Crystal record: BaBeGeO4 (Cm)

This crystal was built from BaBeSiO4 (Cm) by replacing Si by Ge.

Method
r2SCAN: meta-GGA DFT (our DFT code), gave the structure
HSE06: hybrid DFT (our DFT code), at the r2SCAN geometry
PBEsol: plane-wave DFT (our DFT code), relaxed for itself

Computing times, on virtual CPUs of a shared Intel Xeon server
Method | k-points | One run
r2SCAN (our DFT code) | 6×6×6 | 2.4 min on 1 CPU
PBEsol (our DFT code) | 6×6×6 | 98 s on 1 CPU
r2SCAN+D3(BJ)-ATM (our DFT code) | 6×6×6 | 59 s on 1 CPU
MGGAC (VASP) | 6×6×6 | not given
HSE06 (our DFT code) | 3×3×3 | 50 s on 1 CPU
CAM-B3LYP (our DFT code) | 3×3×3 | 60 s on 1 CPU
RPA@r2SCAN (VASP) | n/a | not given
HSE06+BSE (VASP) | 6×6×6 | not given
One run is the wall time to compute the 7-atom cell from scratch, at fixed geometry with those k-points, plus any analysis of its bands, orbitals and charges, which differs between methods. The time of a method with +BSE in its name includes its semilocal bands and screening, but not the run whose gap it borrows. The RPA's time for a cell covers about twenty starts of its program, on the primitive cell and several k-meshes, which count as one run.

A machine-learned potential finds that this structure, once disturbed, distorts and gains at least 9 meV per atom.

Properties
Property | r2SCAN | HSE06 | PBEsol
Band gap (eV) | 4.68 | 5.80 | 4.03
Formation energy (eV/atom) | −2.626 | n/a | −2.475
Volume per atom (Å³) | 14.44 | n/a | 14.27
Harmonic-mean electron mass (m_e) | 0.467 | n/a | 0.456
Harmonic-mean hole mass (m_e) | n/a | n/a | 2.15
Mean electronic permittivity | 3.00 | n/a | 3.24

In r2SCAN the gap is indirect; the valence edge is mainly O p. CAM-B3LYP typically makes a semiconductor's gap 2.5 eV too wide. The hybrid CAM-B3LYP in our DFT code disagrees on the band gap, giving 8.89 eV. Excitons were added by the Bethe-Salpeter equation (HSE06+BSE, in VASP), on PBEsol bands moved rigidly to the gap of HSE06. In tests, such excitons' binding energies lay up to 35% above those of published calculations. The ions are held still. In a polar crystal their screening weakens the real binding, at times severalfold if it is well under 1 eV. The equation's k-mesh and limited bands can put its refractive index 5% off, or 10% near the absorption edge. HSE06's gap is often 1 to 3 eV too narrow in a wide-gap crystal, and about 1 eV in a thin film, which puts the excitons too low by as much, and an index up to 15% too high. In HSE06+BSE, the lowest direct exciton's binding energy is 0.70 eV and the mean refractive index at 589 nm is 1.84. The binding energy counts from the smallest direct gap, and that exciton is dark or weak. The cohesive energies that follow leave out zero-point motion and spin-orbit coupling. Auxiliary-field quantum Monte Carlo (AFQMC, in our DFT code with VASP) gives a cohesive energy of 5.60 ± 0.07 eV/atom at the r2SCAN geometry, while PBEsol gives 5.87, r2SCAN gives 5.61, Hartree-Fock gives 3.76 and the RPA on Hartree-Fock's orbitals gives 5.24.

Stability
At 0 K, r2SCAN finds it unstable, with imaginary vibration at the zone centre (down to 27i cm⁻¹). The RPA's numerical error is about 5 meV per atom in a crystal with a clear gap and 15 in one without, or at times three times that, so it doesn't resolve smaller differences. In RPA@r2SCAN (VASP), at the r2SCAN geometry, this crystal's formation energy from the elements is −2.691 eV/atom.

Structure
The crystal is monoclinic (Cm). Its primitive cell in extended XYZ format, in Å:
7
Lattice="4.457 -2.698 0.0288 4.457 2.698 0.0288 -2.8774 0 4.1841" pbc="T T T"
Be 5.855 0 1.027
O 3.558 0 3.695
O 4.226 0 0.895
O 1.901 -1.394 1.827
O 1.901 1.394 1.827
Ge 2.929 0 2.068
Ba 0.076 0 0.03

Ba has 7 O at 2.62 to 2.92 Å; Be has 4 O at 1.62 to 1.63 Å; Ge has 4 O at 1.74 to 1.75 Å.